Crystal record: SrCu2F6 (C2/m)

This crystal was modelled from SrZn2F6 (C2/m) by replacing Zn by Cu.

Method
r2SCAN: meta-GGA DFT (VASP), gave the structure
PBEsol: plane-wave DFT (GPAW), relaxed for itself
SevenNet-0: machine-learned potential, relaxed for itself

Computing times, on virtual CPUs of a shared Intel Xeon server
Method | k-points | One run
r2SCAN (VASP) | 8×8×5 | not given
r2SCAN (GPAW) | 8×8×5 | 5.8 min on 8 CPUs
PBEsol (GPAW) | 8×8×5 | 3.6 min on 4 CPUs
HSE06 (VASP) | 5×5×3 | not given
SevenNet-0 | n/a | under 1 s on 1 CPU
One run is the wall time to compute the 9-atom cell from scratch, at fixed geometry with those k-points, plus any analysis of its bands, orbitals and charges, which differs between methods.

The density of states is a broadened average over interpolated bands, and can be 20% or more from the value at the Fermi level itself.

Structure
The crystal is monoclinic (C2/m). Its primitive cell in extended XYZ format, in Å:
9
Lattice="5.3125 -1.9374 -0.1029 5.3125 1.9374 -0.1029 -3.8964 0 6.4264" pbc="T T T"
F 7.926 0 4.141
F -1.197 0 2.079
F 1.7 0 2.503
F 5.029 0 3.718
F 0.157 0 5.577
F 6.571 0 0.644
Cu -0.498 0 3.818
Cu 7.226 0 2.403
Sr 0 0 0

Stability
At 0 K, SevenNet-0 finds it unstable, with imaginary vibration in a supercell of 72 atoms (down to 43i cm⁻¹).

Properties
Property | Method and value
Formation energy (eV/atom) | r2SCAN gives −2.517, PBEsol gives −2.226, SevenNet-0 gives −2.273
Volume per atom (Å³) | r2SCAN gives 14.53, PBEsol gives 14.64, SevenNet-0 gives 15.24
Bulk modulus (GPa) | SevenNet-0 gives 41
Density of states at E_F (states/eV per atom) | r2SCAN gives 0.29, PBEsol gives 0.33

It has no band gap in r2SCAN, and the states at the Fermi level are mainly Cu d and F p.